Relaxed structures: Pb2CdSnSe4

In Pb2CdSnSe4, every Se atom was replaced by S or Te. Each began in the structure of Pb2CdSnSe4, and the atoms and the lattice relaxed within its symmetry.

Pb2CdSnSe4 (R3m), relaxed in PBEsol (our DFT code):
{"group": "R3m", "cell": {"a": 4.215, "c": 41.006}, "sites": [["Cd", "3a", 0, 0, 0.9991], ["Pb", "3a", 0, 0, 0.5013], ["Pb", "3a", 0, 0, 0.7467], ["Se", "3a", 0, 0, 0.1237], ["Se", "3a", 0, 0, 0.3681], ["Se", "3a", 0, 0, 0.6288], ["Se", "3a", 0, 0, 0.8788], ["Sn", "3a", 0, 0, 0.2536]]}

Pb2CdSnSe4 (R3m), relaxed in BLYP (VASP) (doubtful: this method may have relaxed the cell to another structure than the given one):
{"group": "R3m", "cell": {"a": 4.393, "c": 44.892}, "sites": [["Cd", "3a", 0, 0, 0.0056], ["Pb", "3a", 0, 0, 0.505], ["Pb", "3a", 0, 0, 0.7512], ["Se", "3a", 0, 0, 0.1199], ["Se", "3a", 0, 0, 0.3644], ["Se", "3a", 0, 0, 0.6236], ["Se", "3a", 0, 0, 0.8738], ["Sn", "3a", 0, 0, 0.2566]]}

Pb2CdSnSe4 (R3m), relaxed in OFR2 (VASP):
{"group": "R3m", "cell": {"a": 4.218, "c": 41.114}, "sites": [["Cd", "3a", 0, 0, 0.0009], ["Pb", "3a", 0, 0, 0.2532], ["Pb", "3a", 0, 0, 0.4987], ["Se", "3a", 0, 0, 0.1214], ["Se", "3a", 0, 0, 0.3715], ["Se", "3a", 0, 0, 0.6316], ["Se", "3a", 0, 0, 0.8763], ["Sn", "3a", 0, 0, 0.7465]]}

Pb2CdSnSe4 (R3m), relaxed in PBE0+SOC (our DFT code):
{"group": "R3m", "cell": {"a": 4.253, "c": 41.559}, "sites": [["Cd", "3a", 0, 0, 0.9995], ["Pb", "3a", 0, 0, 0.5013], ["Pb", "3a", 0, 0, 0.7471], ["Se", "3a", 0, 0, 0.1235], ["Se", "3a", 0, 0, 0.3683], ["Se", "3a", 0, 0, 0.6284], ["Se", "3a", 0, 0, 0.8784], ["Sn", "3a", 0, 0, 0.2535]]}

Pb2CdSnSe4 (R3m), relaxed in optB88-vdW (CP2K):
{"group": "R3m", "cell": {"a": 4.323, "c": 42.194}, "sites": [["Cd", "3a", 0, 0, 0.0005], ["Pb", "3a", 0, 0, 0.253], ["Pb", "3a", 0, 0, 0.4989], ["Se", "3a", 0, 0, 0.122], ["Se", "3a", 0, 0, 0.3711], ["Se", "3a", 0, 0, 0.6315], ["Se", "3a", 0, 0, 0.8765], ["Sn", "3a", 0, 0, 0.7466]]}

Pb2CdSnS4 (R3m), relaxed in PBEsol (our DFT code):
{"group": "R3m", "cell": {"a": 4.065, "c": 39.62}, "sites": [["Cd", "3a", 0, 0, 0.001], ["Pb", "3a", 0, 0, 0.2536], ["Pb", "3a", 0, 0, 0.4986], ["S", "3a", 0, 0, 0.121], ["S", "3a", 0, 0, 0.3711], ["S", "3a", 0, 0, 0.6322], ["S", "3a", 0, 0, 0.8765], ["Sn", "3a", 0, 0, 0.746]]}

Pb2CdSnS4 (R3m), relaxed in BLYP (VASP) (doubtful: this method may have relaxed the cell to another structure than the given one):
{"group": "R3m", "cell": {"a": 4.226, "c": 42.644}, "sites": [["Cd", "3a", 0, 0, 0.0046], ["Pb", "3a", 0, 0, 0.5046], ["Pb", "3a", 0, 0, 0.7504], ["S", "3a", 0, 0, 0.1202], ["S", "3a", 0, 0, 0.3646], ["S", "3a", 0, 0, 0.6245], ["S", "3a", 0, 0, 0.8745], ["Sn", "3a", 0, 0, 0.2567]]}

Pb2CdSnS4 (R3m), relaxed in OFR2 (VASP):
{"group": "R3m", "cell": {"a": 4.072, "c": 39.753}, "sites": [["Cd", "3a", 0, 0, 0.9991], ["Pb", "3a", 0, 0, 0.5013], ["Pb", "3a", 0, 0, 0.7465], ["S", "3a", 0, 0, 0.1236], ["S", "3a", 0, 0, 0.3681], ["S", "3a", 0, 0, 0.6288], ["S", "3a", 0, 0, 0.8788], ["Sn", "3a", 0, 0, 0.2538]]}

Pb2CdSnS4 (R3m), relaxed in PBE0+SOC (our DFT code) (doubtful: the cells may differ in a second way, such as a distortion that only some of them made, so their differences needn't come from the stated change):
{"group": "R3m", "cell": {"a": 4.099, "c": 40.799}, "sites": [["Cd", "3a", 0, 0, 0.997], ["Pb", "3a", 0, 0, 0.2509], ["Pb", "3a", 0, 0, 0.4961], ["S", "3a", 0, 0, 0.1238], ["S", "3a", 0, 0, 0.3742], ["S", "3a", 0, 0, 0.6349], ["S", "3a", 0, 0, 0.8789], ["Sn", "3a", 0, 0, 0.7441]]}

Pb2CdSnS4 (R3m), relaxed in optB88-vdW (CP2K):
{"group": "R3m", "cell": {"a": 4.168, "c": 40.682}, "sites": [["Cd", "3a", 0, 0, 0.9994], ["Pb", "3a", 0, 0, 0.5011], ["Pb", "3a", 0, 0, 0.7467], ["S", "3a", 0, 0, 0.1234], ["S", "3a", 0, 0, 0.3682], ["S", "3a", 0, 0, 0.6292], ["S", "3a", 0, 0, 0.8782], ["Sn", "3a", 0, 0, 0.2538]]}

Pb2CdSnTe4 (R3m), relaxed in BLYP (VASP) (doubtful: it relaxed to a cell whose proportions differ from the given one's by over 8%):
{"group": "R3m", "cell": {"a": 4.674, "c": 49.286}, "sites": [["Cd", "3a", 0, 0, 0.9916], ["Pb", "3a", 0, 0, 0.2474], ["Pb", "3a", 0, 0, 0.4943], ["Sn", "3a", 0, 0, 0.7438], ["Te", "3a", 0, 0, 0.1276], ["Te", "3a", 0, 0, 0.3785], ["Te", "3a", 0, 0, 0.6361], ["Te", "3a", 0, 0, 0.8806]]}

Pb2CdSnTe4 (R3m), relaxed in OFR2 (VASP):
{"group": "R3m", "cell": {"a": 4.467, "c": 43.45}, "sites": [["Cd", "3a", 0, 0, 0.999], ["Pb", "3a", 0, 0, 0.5013], ["Pb", "3a", 0, 0, 0.7472], ["Sn", "3a", 0, 0, 0.2531], ["Te", "3a", 0, 0, 0.1241], ["Te", "3a", 0, 0, 0.3692], ["Te", "3a", 0, 0, 0.6277], ["Te", "3a", 0, 0, 0.8784]]}

Pb2CdSnTe4 (R3m), relaxed in PBE0+SOC (our DFT code):
{"group": "R3m", "cell": {"a": 4.508, "c": 43.97}, "sites": [["Cd", "3a", 0, 0, 0.0003], ["Pb", "3a", 0, 0, 0.2524], ["Pb", "3a", 0, 0, 0.4986], ["Sn", "3a", 0, 0, 0.747], ["Te", "3a", 0, 0, 0.1218], ["Te", "3a", 0, 0, 0.3725], ["Te", "3a", 0, 0, 0.6311], ["Te", "3a", 0, 0, 0.8763]]}

Pb2CdSnTe4 (R3m), relaxed in optB88-vdW (CP2K):
{"group": "R3m", "cell": {"a": 4.592, "c": 44.818}, "sites": [["Cd", "3a", 0, 0, 0.9999], ["Pb", "3a", 0, 0, 0.2521], ["Pb", "3a", 0, 0, 0.4985], ["Sn", "3a", 0, 0, 0.7467], ["Te", "3a", 0, 0, 0.1227], ["Te", "3a", 0, 0, 0.3724], ["Te", "3a", 0, 0, 0.6312], ["Te", "3a", 0, 0, 0.8765]]}

Pb2CdSnS4 (R3m), held on the lattice of Pb2CdSnSe4, relaxed in BLYP (VASP) (doubtful: this method may have relaxed the cell to another structure than the given one):
{"group": "R3m", "cell": {"a": 4.393, "c": 44.894}, "sites": [["Cd", "3a", 0, 0, 0.9906], ["Pb", "3a", 0, 0, 0.2464], ["Pb", "3a", 0, 0, 0.4924], ["S", "3a", 0, 0, 0.1286], ["S", "3a", 0, 0, 0.3794], ["S", "3a", 0, 0, 0.6389], ["S", "3a", 0, 0, 0.8826], ["Sn", "3a", 0, 0, 0.7413]]}

Pb2CdSnS4 (R3m), held on the lattice of Pb2CdSnSe4, relaxed in OFR2 (VASP) (doubtful: a control may not isolate what it is meant to, or may not be quite as described):
{"group": "R3m", "cell": {"a": 4.218, "c": 41.115}, "sites": [["Cd", "3a", 0, 0, 0.0041], ["Pb", "3a", 0, 0, 0.5047], ["Pb", "3a", 0, 0, 0.7499], ["S", "3a", 0, 0, 0.1203], ["S", "3a", 0, 0, 0.3642], ["S", "3a", 0, 0, 0.625], ["S", "3a", 0, 0, 0.8751], ["Sn", "3a", 0, 0, 0.2566]]}

Pb2CdSnS4 (R3m), held on the lattice of Pb2CdSnSe4, relaxed in PBE0+SOC (our DFT code) (doubtful: a control may not isolate what it is meant to, or may not be quite as described):
{"group": "R3m", "cell": {"a": 4.253, "c": 41.544}, "sites": [["Cd", "3a", 0, 0, 0.0067], ["Pb", "3a", 0, 0, 0.5063], ["Pb", "3a", 0, 0, 0.7514], ["S", "3a", 0, 0, 0.1188], ["S", "3a", 0, 0, 0.3622], ["S", "3a", 0, 0, 0.6231], ["S", "3a", 0, 0, 0.8738], ["Sn", "3a", 0, 0, 0.2578]]}

Pb2CdSnS4 (R3m), held on the lattice of Pb2CdSnSe4, relaxed in optB88-vdW (CP2K) (doubtful: a control may not isolate what it is meant to, or may not be quite as described):
{"group": "R3m", "cell": {"a": 4.322, "c": 42.183}, "sites": [["Cd", "3a", 0, 0, 0.9949], ["Pb", "3a", 0, 0, 0.2494], ["Pb", "3a", 0, 0, 0.4949], ["S", "3a", 0, 0, 0.1261], ["S", "3a", 0, 0, 0.3751], ["S", "3a", 0, 0, 0.6365], ["S", "3a", 0, 0, 0.8806], ["Sn", "3a", 0, 0, 0.7425]]}
